Orthorhombic Pb5Ge4Sn from first principles

Pb5Ge4Sn was derived from Si5Ge4Sn (Imm2; itself made from Si by substitution) by replacing Si by Pb.

How was it computed?
r2SCAN: meta-GGA DFT (VASP), gave the structure
PBEsol: plane-wave DFT (VASP), relaxed for itself

Computing times, on virtual CPUs of a shared Intel Xeon server
Method | k-points | One run
r2SCAN (VASP) | 8×8×8 | 5.7 min on 16 CPUs
PBEsol (VASP) | 8×8×8 | 3 min on 16 CPUs
SCAN+rVV10 (VASP) | 8×8×8 | 6.8 min on 16 CPUs
HSE06 (VASP) | 4×4×4 | 72 min on 16 CPUs
One run is the wall time to compute the 10-atom cell from scratch, at fixed geometry with those k-points, plus any analysis of its bands, orbitals and charges, which differs between methods.

A machine-learned potential finds that this structure, once disturbed, distorts and gains at least 75 meV per atom. The density of states is a broadened average over interpolated bands, and can be 20% or more from the value at the Fermi level itself.

Where are the atoms?
The crystal is orthorhombic (Imm2). Its primitive cell in JSON:
{"lattice_angstrom": [[0.0, 0.0, -4.4104], [0.0, 4.494, 0.0], [16.6854, -2.247, -2.2052]], "species": ["Pb", "Pb", "Pb", "Pb", "Pb", "Ge", "Ge", "Ge", "Ge", "Sn"], "fractional": [[0.889, 0.111, 0.2219], [0.6632, 0.8368, 0.6737], [0.046, 0.454, 0.908], [0.1036, 0.8964, 0.7928], [0.4853, 0.5147, 0.0294], [0.8415, 0.6585, 0.317], [0.2633, 0.2367, 0.4733], [0.3023, 0.6977, 0.3955], [0.438, 0.062, 0.1241], [0.7179, 0.2821, 0.5642]]}

What does the calculation predict?
Formation energy (eV/atom): r2SCAN gives 0.203, PBEsol gives 0.257
Volume per atom (Å³): r2SCAN gives 33.07, PBEsol gives 32.66
Density of states at E_F (states/eV per atom): r2SCAN gives 0.18, PBEsol gives 0.20

It has no band gap in r2SCAN, and the states at the Fermi level are mainly Pb p and Ge p. r2SCAN-L in the program VASP has no result, as it failed a test of convergence. The machine-learned potential PET-OMat-S has no result, as it relaxes the crystal to another structure.

What is known of its stability?
In r2SCAN it is unstable against its elements.